Computed properties of Cd4MnSe4Te (I-4)

The starting structure is a calculated one, made by putting other elements into a structure from the Materials Project or the Crystallography Open Database and relaxing it with the learned potential PET-OMat.

Our DFT code relaxed the cell in HSE06, with our DFT code's soft PAW datasets, plane waves to 420 eV, Gaussian smearing of 0.02 eV, and energies, forces and stresses corrected to twice the k-points along each axis by r2SCAN's change. A copy was also relaxed with r2SCAN (our DFT code) and the machine-learned potential PET-OMat-S.

Computing times, on virtual CPUs of a shared AMD EPYC server
Method | k-points | One run
HSE06 (our DFT code) | 3×3×3 | 73 s on 4 CPUs
r2SCAN (our DFT code) | 5×5×5 | 1.9 min on 2 CPUs
TM (VASP) | 5×5×5 | not given
r2SCAN+rVV10 (our DFT code) | 5×5×5 | 66 s on 2 CPUs
r2SCANh (VASP) | 3×3×3 | not given
PET-OMat-S | n/a | under 1 s on 1 CPU
PBEsol+DMFT (w2dynamics) | 6×6×6 | not given
One run is the wall time to compute the 10-atom cell from scratch, at fixed geometry with those k-points, plus any analysis of its bands, orbitals and charges, which differs between methods. Semilocal runs correct the energies, forces and stresses of HSE06 (our DFT code) for a coarse k-mesh, and a single run's time leaves them out. DMFT's k-points and times are for primitive cells, which can have fewer atoms, and one run covers its bands and all the iterations of its loop.

Spin-orbit coupling is left out of the properties listed below, though the crystal holds Te. The formation energy's elemental references include antiferromagnetic fcc Mn. The HSE06 k-mesh is coarse, which can put its gap about 0.05 eV off. Bulk Cd4MnSe4Te was computed with parallel spins. At its relaxed geometry under PBEsol, the lower of two antiparallel starts ends within 15 meV per magnetic atom, so the true order is left open.

Tetragonal, I-4 (No. 82), with a = 9.771 Å, c = 6.180 Å
Mn 2a (0, 0, 0)
Se 8g (0.308, 0.403, 0.257)
Cd 8g (0.209, 0.605, 0.015)
Te 2d (1/2, 0, 1/4)

Band gap (eV): HSE06 gives 1.45, r2SCAN gives 0.92
Formation energy (eV/atom): HSE06 gives −0.782, r2SCAN gives −0.752, PET-OMat-S gives −0.546
Spin moment per atom (μB): HSE06 gives 0.50, r2SCAN gives 0.50
Volume per atom (Å³): HSE06 gives 29.50, r2SCAN gives 29.22, PET-OMat-S gives 30.07

PBEsol in our DFT code disagrees on the band gap, giving 0.26 eV. Local-orbital PBEsol in the program SIESTA disagrees on the band gap, giving 0.50 eV. Dynamical mean-field theory (PBEsol+DMFT in w2dynamics; U = 6 eV and J = 0.76 eV on Mn d; a static U of 3 eV on Se p and 2 eV on Te p) describes the paramagnet at 600 K. Such results depend on U and J, and a gap is typically 0.6 eV off. The paramagnet is an insulator, whose gap is set by a wide band with few states. It has a gap of about 1.4 eV and unscreened d moments of up to 4.8 μB.

At 0 K, PBEsol in our DFT code finds no imaginary vibration at the zone centre.